Relaxed structures: Ni3Al

The amount of Ge in Ni3Al was varied, by putting it in place of one Al atom in cells of 36 and 16 atoms. In each cell the atoms and the lattice relaxed.

Ni3Al (Pm-3m), spin-polarized, relaxed in LDA (CP2K):
{"group": "Pm-3m", "cell": {"a": 3.476}, "sites": [["Al", "1a", 0, 0, 0], ["Ni", "3c", 0, 0.5, 0.5]]}

Ge substituting for Al in Ni3Al (Pm-3m), 11.1% Ge, spin-polarized, relaxed in PBEsol (our DFT code):
{"group": "R-3", "cell": {"a": 8.622, "c": 18.289}, "sites": [["Al", "6c", 0, 0, 0.333], ["Al", "18f", 0.0003, 0.3353, 0.8884], ["Ge", "3a", 0, 0, 0], ["Ni", "9e", 0, 0.5, 0], ["Ni", "18f", 0.0002, 0.5003, 0.6665], ["Ni", "18f", 0.0005, 0.1665, 0.1108], ["Ni", "18f", 0.0009, 0.1675, 0.7781], ["Ni", "18f", 0.0014, 0.8341, 0.5558]]}

Ge substituting for Al in Ni3Al (Pm-3m), 25% Ge, spin-polarized, relaxed in PBEsol (our DFT code):
{"group": "Im-3m", "cell": {"a": 7.041}, "sites": [["Al", "6b", 0, 0, 0.5], ["Ge", "2a", 0, 0, 0], ["Ni", "24h", 0, 0.25, 0.25]]}

Ge substituting for Al in Ni3Al (Pm-3m), 25% Ge, spin-polarized, relaxed in HSE06 (our DFT code) (doubtful):
{"group": "Im-3m", "cell": {"a": 7.095}, "sites": [["Al", "6b", 0, 0, 0.5], ["Ge", "2a", 0, 0, 0], ["Ni", "24h", 0, 0.2504, 0.2504]]}

Ge substituting for Al in Ni3Al (Pm-3m), 25% Ge, spin-polarized, relaxed in LDA (CP2K):
{"group": "Im-3m", "cell": {"a": 6.957}, "sites": [["Al", "6b", 0, 0, 0.5], ["Ge", "2a", 0, 0, 0], ["Ni", "24h", 0, 0.2503, 0.2503]]}
